Relaxed structures: InBP2

In InBP2, every P atom was replaced by N, As or Sb. Each began in the structure of InBP2, and the atoms and the lattice relaxed within its symmetry.

InBAs2 (P3m1), held on the lattice of InBP2, relaxed in PBEsol (Quantum ESPRESSO):
{"group": "P3m1", "cell": {"a": 3.601, "c": 6.316}, "sites": [["As", "1a", 0, 0, 0.3149], ["As", "1b", "1/3", "2/3", 0.9138], ["B", "1a", 0, 0, 0.9998], ["In", "1b", "1/3", "2/3", 0.5215]]}
